Magnetic moments of Co5Ga2P (Pbam)

The starting structure is that of Rh5Ga2As (Pbam), with Rh replaced by Co, and As replaced by P.

VASP relaxed the atoms and the lattice in PBE, with PBE PAW potentials (P, Co, Ga_d), a 520 eV cutoff, Gaussian smearing of 0.1 eV and 5×3×7 k-points along the computed cell's own vectors. The spins are collinear and spin–orbit coupling is left out, so no moment has an orbital part. An atom's moment is the part within a sphere round it, so the atoms' moments needn't add up to the cell's. In a test, such moments on V to Ni lay typically 0.2 to 0.4 μB from measured ordered moments. In a test, a search of spin orders like the one below ended with antiparallel spins for three in four known antiferromagnets, and with parallel ones for seven in eight ferromagnets.

Computing times, on virtual CPUs of a shared server
Method | k-points | Work | Runs | Total CPU time
PBE (VASP) | 5×3×7 | 1 cell of 16 atoms, relaxed | 4 | 99 min
A total includes any relaxation, mostly from another method's geometry, and further runs for band edges, spin states, other properties or references, whose cells and meshes can differ.

The PBE formation energy is against the pure elements, each relaxed by the same method, and has no fitted corrections. In a test on known compounds, such values lay typically 0.05 eV per atom from measured enthalpies, and over 0.18 in one case of ten. It doesn't show whether the crystal is stable against other compounds.

The crystal is orthorhombic (Pbam). Its 16-atom cell in POSCAR format:
Co5Ga2P
1.0
5.0041 0 0
0 9.5395 0
0 0 3.7808
P Co Ga
2 10 4
Direct
0 0.5 0
0.5 0 0
0.3398 0.9005 0.5
0.6602 0.0995 0.5
0.8398 0.5995 0.5
0.1602 0.4005 0.5
0.888 0.2715 0
0.112 0.7285 0
0.388 0.2285 0
0.612 0.7715 0
0.5 0.5 0
0 0 0
0.3718 0.6481 0.5
0.6282 0.3519 0.5
0.1282 0.1481 0.5
0.8718 0.8519 0.5

Spin moments in μB, in the same order of atoms:
PBE: −0.01 −0.01 0.11 0.11 0.11 0.11 0.53 0.53 0.53 0.53 0.62 0.62 −0.03 −0.03 −0.03 −0.03

Property | Method and value
Net spin moment of the 16-atom cell | PBE gives 3.46 μB
Formation energy | PBE gives −0.292 eV/atom
Volume | PBE gives 11.28 Å³ per atom

In PBE the state given has parallel spins, and no gap or one of under 0.1 eV. Its spins started with sizes of 2.5 μB on Co. The crystal was first relaxed from a start with parallel spins, and two other patterns of signs were then tried at that geometry. The first state is the one given. The nearest other had antiparallel spins that cancel, and lay 12 meV per atom of Co above it. An order that wasn't tried may lie lower. The relaxation kept the symmetry of the atoms and their starting spins. Any distortions of under 0.02 Å were then averaged out.